Computed properties of SnCdZn5O7 (R3m)

SnCdZn5O7 was built from MgCdZn5O7 (R3m; itself made from ZnO by substitution) by replacing Mg by Sn.

Structure relaxed by PBEsol in the program VASP. Relaxed separately: the machine-learned potential MACE-MPA-0.

Computing times, on virtual CPUs of a shared Intel Xeon server
Method | k-points | One run
PBEsol (VASP) | 11×11×11 | 2.1 min on 16 CPUs
r2SCAN (VASP) | 11×11×11 | 7.1 min on 16 CPUs
MACE-MPA-0 | n/a | under 1 s on 1 CPU
One run is the wall time to compute the 14-atom cell from scratch, at fixed geometry with those k-points, plus any analysis of its bands, orbitals and charges, which differs between methods.

A machine-learned potential finds that this structure, once disturbed, distorts and gains at least 10 meV per atom. The density of states is a broadened average over interpolated bands, and can be 20% or more from the value at the Fermi level itself.

The crystal is trigonal, R3m (No. 160, hexagonal axes), with a = 3.281 Å, c = 59.083 Å. Its sites are O 3a (0, 0, 0.6811), 3a (0, 0, 0.3916), 3a (0, 0, 0.1022), 3a (0, 0, 0.8129), 3a (0, 0, 0.5344), 3a (0, 0, 0.2604), 3a (0, 0, 0.9706); Sn 3a (0, 0, 0.5726); Zn 3a (0, 0, 0.0044), 3a (0, 0, 0.7148), 3a (0, 0, 0.4253), 3a (0, 0, 0.1358), 3a (0, 0, 0.2940); Cd 3a (0, 0, 0.8500).

Property | PBEsol | MACE-MPA-0
Formation energy (eV/atom) | −1.303 | −1.404
Volume per atom (Å³) | 13.11 | 13.71
Density of states within 0.4 eV of E_F (states/eV per atom) | 0.08 | n/a

It has no band gap in PBEsol.

At 0 K, MACE-MPA-0 finds it unstable against strain.